Computed properties of CaPdCuGa (R3m)

The starting structure is a calculated one from the Alexandria database (agm005212119).

We optimised the atoms and lattice with plane-wave r2SCAN in our DFT code, keeping the symmetry. For comparison we relaxed it with PBEsol (our DFT code).

Computing times, on virtual CPUs of a shared AMD EPYC server
Method | k-points | One run
r2SCAN (our DFT code) | 12×12×12 | 88 s on 1 CPU
PBEsol (our DFT code) | 12×12×12 | 57 s on 1 CPU
TASK (VASP) | 12×12×12 | not given
r2SCAN+SOC (our DFT code) | 12×12×12 | 83 s on 2 CPUs
N12-SX (VASP) | 10×10×10 | not given
HSE06 (our DFT code) | 10×10×10 | 53 s on 8 CPUs
One run is the wall time to compute the 4-atom cell from scratch, at fixed geometry with those k-points, plus any analysis of its bands, orbitals and charges, which differs between methods. N12-SX (VASP) takes its exact exchange from every second k-point along each axis.

The plasma energy is the unscreened one, from the bands' slopes on the Fermi surface, which was sampled on a fine grid of its own, and not on the k-mesh. It is not the plasmon's energy, which is shifted by transitions between bands. Among metals that have been measured, Drude fits to optical data mostly come within 10% of such values for simple and noble metals. They are up to about 40% lower for transition metals and their compounds, and lower still for strongly correlated ones. The mean over directions is a root mean square, and can be far from the value in any one direction: here the values in the basal plane and along c differ by a factor of up to 1.9. The resistivity is only the part that phonons cause in a perfect, ordered crystal, by the Boltzmann equation with harmonic phonons and no thermal expansion. In tests, half of 74 compounds measured 1.1 to 2 times r2SCAN's value, or 1.2 to 2.1 times PBEsol's, in part from their defects. A quarter measured more, carbides often several times as much, and a few about a third less than was computed. The mean over directions is the inverse of the mean conductivity, and is near a polycrystal's value.

data_CaPdCuGa
_symmetry_space_group_name_H-M 'R3m'
_symmetry_Int_Tables_number 160
_cell_length_a 4.307
_cell_length_b 4.307
_cell_length_c 14.781
_cell_angle_alpha 90
_cell_angle_beta 90
_cell_angle_gamma 120
loop_
_atom_site_label
_atom_site_fract_x
_atom_site_fract_y
_atom_site_fract_z
Ca1 0 0 0.0005
Cu1 0 0 0.1933
Ga1 0 0 0.4959
Pd1 0 0 0.8044

Formation energy (eV/atom): r2SCAN gives −0.516, PBEsol gives −0.485
Volume per atom (Å³): r2SCAN gives 19.79, PBEsol gives 19.31
Resistivity from phonons at 300 K (mean over directions), in μΩ cm: r2SCAN gives 13.1, PBEsol gives 12.5
Drude plasma energy (mean over directions), in eV: r2SCAN gives 6.53, PBEsol gives 6.42

It has no band gap in r2SCAN. It has none in N12-SX or HSE06 either.

At 0 K, r2SCAN finds no imaginary vibration in a supercell of 256 atoms.